Relaxed structures: FePCl

Films of FePCl with (100) faces were cut to different thicknesses. Each has the bulk's composition, and bare surfaces. Indices refer to the conventional cell of the ordered crystal (Pmn21). The in-plane lattice was held at the bulk's, and all atoms relaxed.

The (100) surface of FePCl (Pmn21), 5.0 Å film, relaxed in PBE (VASP) (doubtful):
9
Lattice="5.1735 0 0 0 5.4408 0 0 0 16.3015" pbc="T T F"
Cl 2.285 1.848 6.319
P 0.093 3.646 6.715
Fe 1.218 5.351 6.931
P 4.989 0.85 8.151
Fe 3.96 2.701 8.151
Cl 2.881 4.682 8.151
Fe 1.218 5.351 9.37
P 0.093 3.646 9.586
Cl 2.285 1.848 9.983

The (100) surface of FePCl (Pmn21), 6.6 Å film, relaxed in PBE (VASP) (doubtful):
12
Lattice="5.1735 0 0 0 5.4408 0 0 0 17.9522" pbc="T T F"
Cl 1.066 1.243 5.14
P 5.14 3.666 6.735
Fe 1.085 5.398 6.816
P 5.104 1.064 8.144
Cl 2.753 4.789 8.159
Fe 4.027 2.883 8.338
Fe 1.147 0.163 9.614
Cl 2.421 2.068 9.793
P 0.069 3.785 9.808
Fe 4.089 2.678 11.136
P 0.033 0.945 11.218
Cl 4.107 3.963 12.813

The (100) surface of FePCl (Pmn21), 8.3 Å film, relaxed in PBE (VASP) (doubtful):
15
Lattice="5.1735 0 0 0 5.4408 0 0 0 19.6029" pbc="T T F"
Cl 2.257 1.839 6.345
P 0.165 3.659 6.789
Fe 1.26 5.369 7.087
Fe 3.99 2.687 8.127
P 5.024 0.845 8.247
Cl 2.928 4.68 8.192
Cl 2.335 1.954 9.801
P 5.09 3.503 9.801
Fe 1.042 5.352 9.801
P 5.024 0.845 11.355
Cl 2.928 4.68 11.411
Fe 3.99 2.687 11.475
Fe 1.26 5.369 12.516
P 0.165 3.659 12.814
Cl 2.257 1.839 13.258
